Relaxed structures: Mg3NiO4

A uniaxial stress strained Mg3NiO4 along [110]. Positive strain is tensile. The atoms and the rest of the lattice relaxed, so that the only stress is the imposed one.

Mg3NiO4 (Pm-3m), spin-polarized, relaxed in HSE06:
{"group": "Pm-3m", "cell": {"a": 4.19}, "sites": [["Mg", "3c", 0, 0.5, 0.5], ["Ni", "1a", 0, 0, 0], ["O", "1b", 0.5, 0.5, 0.5], ["O", "3d", 0, 0, 0.5]]}

Mg3NiO4 (Pm-3m), -3% uniaxial strain along [110], spin-polarized, relaxed in HSE06:
{"group": "Cmmm", "cell": {"a": 5.747, "b": 5.955, "c": 4.221}, "sites": [["Mg", "2b", 0, 0.5, 0], ["Mg", "4f", 0.25, 0.25, 0.5], ["Ni", "2a", 0, 0, 0], ["O", "2c", 0, 0.5, 0.5], ["O", "2d", 0, 0, 0.5], ["O", "4e", 0.25, 0.25, 0]]}

Mg3NiO4 (Pm-3m), -3% uniaxial strain along [110], spin-polarized, relaxed in PBEsol:
{"group": "Cmmm", "cell": {"a": 5.736, "b": 5.953, "c": 4.209}, "sites": [["Mg", "2b", 0, 0.5, 0], ["Mg", "4f", 0.25, 0.25, 0.5], ["Ni", "2a", 0, 0, 0], ["O", "2c", 0, 0.5, 0.5], ["O", "2d", 0, 0, 0.5], ["O", "4e", 0.25, 0.25, 0]]}

Mg3NiO4 (Pm-3m), -3% uniaxial strain along [110], spin-polarized, relaxed in r2SCAN:
{"group": "Cmmm", "cell": {"a": 5.745, "b": 5.956, "c": 4.218}, "sites": [["Mg", "2b", 0, 0.5, 0], ["Mg", "4f", 0.25, 0.25, 0.5], ["Ni", "2a", 0, 0, 0], ["O", "2c", 0, 0.5, 0.5], ["O", "2d", 0, 0, 0.5], ["O", "4e", 0.25, 0.25, 0]]}

Mg3NiO4 (Pm-3m), -3% uniaxial strain along [110], spin-polarized, relaxed in r2SCAN+rVV10:
{"group": "Cmmm", "cell": {"a": 5.732, "b": 5.945, "c": 4.206}, "sites": [["Mg", "2b", 0, 0.5, 0], ["Mg", "4f", 0.25, 0.25, 0.5], ["Ni", "2a", 0, 0, 0], ["O", "2c", 0, 0.5, 0.5], ["O", "2d", 0, 0, 0.5], ["O", "4e", 0.25, 0.25, 0]]}

Mg3NiO4 (Pm-3m), -1.5% uniaxial strain along [110], spin-polarized, relaxed in HSE06:
{"group": "Cmmm", "cell": {"a": 5.836, "b": 5.939, "c": 4.206}, "sites": [["Mg", "2b", 0, 0.5, 0], ["Mg", "4f", 0.25, 0.25, 0.5], ["Ni", "2a", 0, 0, 0], ["O", "2c", 0, 0.5, 0.5], ["O", "2d", 0, 0, 0.5], ["O", "4e", 0.25, 0.25, 0]]}

Mg3NiO4 (Pm-3m), -1.5% uniaxial strain along [110], spin-polarized, relaxed in PBEsol:
{"group": "Cmmm", "cell": {"a": 5.825, "b": 5.932, "c": 4.196}, "sites": [["Mg", "2b", 0, 0.5, 0], ["Mg", "4f", 0.25, 0.25, 0.5], ["Ni", "2a", 0, 0, 0], ["O", "2c", 0, 0.5, 0.5], ["O", "2d", 0, 0, 0.5], ["O", "4e", 0.25, 0.25, 0]]}

Mg3NiO4 (Pm-3m), -1.5% uniaxial strain along [110], spin-polarized, relaxed in r2SCAN:
{"group": "Cmmm", "cell": {"a": 5.834, "b": 5.938, "c": 4.203}, "sites": [["Mg", "2b", 0, 0.5, 0], ["Mg", "4f", 0.25, 0.25, 0.5], ["Ni", "2a", 0, 0, 0], ["O", "2c", 0, 0.5, 0.5], ["O", "2d", 0, 0, 0.5], ["O", "4e", 0.25, 0.25, 0]]}

Mg3NiO4 (Pm-3m), -1.5% uniaxial strain along [110], spin-polarized, relaxed in r2SCAN+rVV10:
{"group": "Cmmm", "cell": {"a": 5.82, "b": 5.926, "c": 4.192}, "sites": [["Mg", "2b", 0, 0.5, 0], ["Mg", "4f", 0.25, 0.25, 0.5], ["Ni", "2a", 0, 0, 0], ["O", "2c", 0, 0.5, 0.5], ["O", "2d", 0, 0, 0.5], ["O", "4e", 0.25, 0.25, 0]]}

Mg3NiO4 (Pm-3m), +1.5% uniaxial strain along [110], spin-polarized, relaxed in HSE06:
{"group": "Cmmm", "cell": {"a": 5.914, "b": 6.014, "c": 4.173}, "sites": [["Mg", "2b", 0, 0.5, 0], ["Mg", "4f", 0.25, 0.25, 0.5], ["Ni", "2a", 0, 0, 0], ["O", "2c", 0, 0.5, 0.5], ["O", "2d", 0, 0, 0.5], ["O", "4e", 0.25, 0.25, 0]]}

Mg3NiO4 (Pm-3m), +1.5% uniaxial strain along [110], spin-polarized, relaxed in PBEsol:
{"group": "Cmmm", "cell": {"a": 5.897, "b": 6.002, "c": 4.166}, "sites": [["Mg", "2b", 0, 0.5, 0], ["Mg", "4f", 0.25, 0.25, 0.5], ["Ni", "2a", 0, 0, 0], ["O", "2c", 0, 0.5, 0.5], ["O", "2d", 0, 0, 0.5], ["O", "4e", 0.25, 0.25, 0]]}

Mg3NiO4 (Pm-3m), +1.5% uniaxial strain along [110], spin-polarized, relaxed in r2SCAN:
{"group": "Cmmm", "cell": {"a": 5.91, "b": 6.012, "c": 4.172}, "sites": [["Mg", "2b", 0, 0.5, 0], ["Mg", "4f", 0.25, 0.25, 0.5], ["Ni", "2a", 0, 0, 0], ["O", "2c", 0, 0.5, 0.5], ["O", "2d", 0, 0, 0.5], ["O", "4e", 0.25, 0.25, 0]]}

Mg3NiO4 (Pm-3m), +1.5% uniaxial strain along [110], spin-polarized, relaxed in r2SCAN+rVV10:
{"group": "Cmmm", "cell": {"a": 5.894, "b": 5.998, "c": 4.163}, "sites": [["Mg", "2b", 0, 0.5, 0], ["Mg", "4f", 0.25, 0.25, 0.5], ["Ni", "2a", 0, 0, 0], ["O", "2c", 0, 0.5, 0.5], ["O", "2d", 0, 0, 0.5], ["O", "4e", 0.25, 0.25, 0]]}

Mg3NiO4 (Pm-3m), +3% uniaxial strain along [110], spin-polarized, relaxed in HSE06:
{"group": "Cmmm", "cell": {"a": 5.905, "b": 6.103, "c": 4.155}, "sites": [["Mg", "2b", 0, 0.5, 0], ["Mg", "4f", 0.25, 0.25, 0.5], ["Ni", "2a", 0, 0, 0], ["O", "2c", 0, 0.5, 0.5], ["O", "2d", 0, 0, 0.5], ["O", "4e", 0.25, 0.25, 0]]}

Mg3NiO4 (Pm-3m), +3% uniaxial strain along [110], spin-polarized, relaxed in PBEsol:
{"group": "Cmmm", "cell": {"a": 5.883, "b": 6.091, "c": 4.151}, "sites": [["Mg", "2b", 0, 0.5, 0], ["Mg", "4f", 0.25, 0.25, 0.5], ["Ni", "2a", 0, 0, 0], ["O", "2c", 0, 0.5, 0.5], ["O", "2d", 0, 0, 0.5], ["O", "4e", 0.25, 0.25, 0]]}

Mg3NiO4 (Pm-3m), +3% uniaxial strain along [110], spin-polarized, relaxed in r2SCAN:
{"group": "Cmmm", "cell": {"a": 5.899, "b": 6.101, "c": 4.156}, "sites": [["Mg", "2b", 0, 0.5, 0], ["Mg", "4f", 0.25, 0.25, 0.5], ["Ni", "2a", 0, 0, 0], ["O", "2c", 0, 0.5, 0.5], ["O", "2d", 0, 0, 0.5], ["O", "4e", 0.25, 0.25, 0]]}

Mg3NiO4 (Pm-3m), +3% uniaxial strain along [110], spin-polarized, relaxed in r2SCAN+rVV10:
{"group": "Cmmm", "cell": {"a": 5.882, "b": 6.086, "c": 4.148}, "sites": [["Mg", "2b", 0, 0.5, 0], ["Mg", "4f", 0.25, 0.25, 0.5], ["Ni", "2a", 0, 0, 0], ["O", "2c", 0, 0.5, 0.5], ["O", "2d", 0, 0, 0.5], ["O", "4e", 0.25, 0.25, 0]]}

Mg3NiO4 (Pm-3m), +3% uniaxial strain along [110], other dimensions held, spin-polarized, relaxed in HSE06:
{"group": "Cmmm", "cell": {"a": 5.925, "b": 6.103, "c": 4.19}, "sites": [["Mg", "2b", 0, 0.5, 0], ["Mg", "4f", 0.25, 0.25, 0.5], ["Ni", "2a", 0, 0, 0], ["O", "2c", 0, 0.5, 0.5], ["O", "2d", 0, 0, 0.5], ["O", "4e", 0.25, 0.25, 0]]}

Mg3NiO4 (Pm-3m), +3% uniaxial strain along [110], other dimensions held, spin-polarized, relaxed in PBEsol:
{"group": "Cmmm", "cell": {"a": 5.913, "b": 6.091, "c": 4.181}, "sites": [["Mg", "2b", 0, 0.5, 0], ["Mg", "4f", 0.25, 0.25, 0.5], ["Ni", "2a", 0, 0, 0], ["O", "2c", 0, 0.5, 0.5], ["O", "2d", 0, 0, 0.5], ["O", "4e", 0.25, 0.25, 0]]}

Mg3NiO4 (Pm-3m), +3% uniaxial strain along [110], other dimensions held, spin-polarized, relaxed in r2SCAN:
{"group": "Cmmm", "cell": {"a": 5.923, "b": 6.101, "c": 4.188}, "sites": [["Mg", "2b", 0, 0.5, 0], ["Mg", "4f", 0.25, 0.25, 0.5], ["Ni", "2a", 0, 0, 0], ["O", "2c", 0, 0.5, 0.5], ["O", "2d", 0, 0, 0.5], ["O", "4e", 0.25, 0.25, 0]]}

Mg3NiO4 (Pm-3m), +3% uniaxial strain along [110], other dimensions held, spin-polarized, relaxed in r2SCAN+rVV10:
{"group": "Cmmm", "cell": {"a": 5.909, "b": 6.086, "c": 4.178}, "sites": [["Mg", "2b", 0, 0.5, 0], ["Mg", "4f", 0.25, 0.25, 0.5], ["Ni", "2a", 0, 0, 0], ["O", "2c", 0, 0.5, 0.5], ["O", "2d", 0, 0, 0.5], ["O", "4e", 0.25, 0.25, 0]]}
